Relaxed structures: WAu5

In WAu5, every W atom was replaced by Cr, Nb or Mo. Each began in the structure of WAu5, and the atoms and the lattice relaxed within its symmetry.

WAu5 (Cmmm), relaxed in r2SCAN+rVV10:
{"group": "Cmmm", "cell": {"a": 4.311, "b": 11.9, "c": 3.967}, "sites": [["Au", "2c", 0, 0.5, 0.5], ["Au", "4i", 0, 0.3369, 0], ["Au", "4j", 0, 0.1628, 0.5], ["W", "2a", 0, 0, 0]]}

WAu5 (Cmmm), relaxed in HSE06:
{"group": "Cmmm", "cell": {"a": 4.348, "b": 12.116, "c": 3.908}, "sites": [["Au", "2c", 0, 0.5, 0.5], ["Au", "4i", 0, 0.3368, 0], ["Au", "4j", 0, 0.1618, 0.5], ["W", "2a", 0, 0, 0]]}

CrAu5 (started in P2/m), spin-polarized, not the ground state, relaxed in PBEsol (doubtful: it relaxed to a cell whose proportions differ from the given one's by over 8%):
{"group": "Cmmm", "cell": {"a": 4.066, "b": 12.209, "c": 4.022}, "sites": [["Au", "2c", 0, 0.5, 0.5], ["Au", "4i", 0, 0.3369, 0], ["Au", "4j", 0, 0.1637, 0.5], ["Cr", "2a", 0, 0, 0]]}

CrAu5 (started in P2/m), spin-polarized, not the ground state, relaxed in r2SCAN+rVV10:
{"group": "Cmmm", "cell": {"a": 4.076, "b": 12.3, "c": 4.049}, "sites": [["Au", "2c", 0, 0.5, 0.5], ["Au", "4i", 0, 0.3367, 0], ["Au", "4j", 0, 0.164, 0.5], ["Cr", "2a", 0, 0, 0]]}

NbAu5 (Cmmm), relaxed in r2SCAN+rVV10:
{"group": "Cmmm", "cell": {"a": 4.349, "b": 12.005, "c": 3.992}, "sites": [["Au", "2c", 0, 0.5, 0.5], ["Au", "4i", 0, 0.3363, 0], ["Au", "4j", 0, 0.164, 0.5], ["Nb", "2a", 0, 0, 0]]}

MoAu5 (Cmmm), spin-polarized, not the ground state, relaxed in r2SCAN+rVV10:
{"group": "Cmmm", "cell": {"a": 4.263, "b": 12.07, "c": 4.032}, "sites": [["Au", "2c", 0, 0.5, 0.5], ["Au", "4i", 0, 0.3348, 0], ["Au", "4j", 0, 0.164, 0.5], ["Mo", "2a", 0, 0, 0]]}

MoAu5 (Cmmm), spin-polarized, not the ground state, relaxed in HSE06:
{"group": "Cmmm", "cell": {"a": 4.258, "b": 12.311, "c": 4.057}, "sites": [["Au", "2c", 0, 0.5, 0.5], ["Au", "4i", 0, 0.335, 0], ["Au", "4j", 0, 0.1656, 0.5], ["Mo", "2a", 0, 0, 0]]}

CrAu5 (Cmmm), held on the lattice of WAu5, spin-polarized, relaxed in r2SCAN:
{"group": "Cmmm", "cell": {"a": 4.34, "b": 11.944, "c": 3.986}, "sites": [["Au", "2c", 0, 0.5, 0.5], ["Au", "4i", 0, 0.3357, 0], ["Au", "4j", 0, 0.1635, 0.5], ["Cr", "2a", 0, 0, 0]]}

CrAu5 (Cmmm), held on the lattice of WAu5, spin-polarized, relaxed in PBEsol:
{"group": "Cmmm", "cell": {"a": 4.284, "b": 11.871, "c": 3.961}, "sites": [["Au", "2c", 0, 0.5, 0.5], ["Au", "4i", 0, 0.3357, 0], ["Au", "4j", 0, 0.163, 0.5], ["Cr", "2a", 0, 0, 0]]}

CrAu5 (Cmmm), held on the lattice of WAu5, spin-polarized, relaxed in r2SCAN+rVV10:
{"group": "Cmmm", "cell": {"a": 4.312, "b": 11.895, "c": 3.968}, "sites": [["Au", "2c", 0, 0.5, 0.5], ["Au", "4i", 0, 0.3356, 0], ["Au", "4j", 0, 0.1636, 0.5], ["Cr", "2a", 0, 0, 0]]}
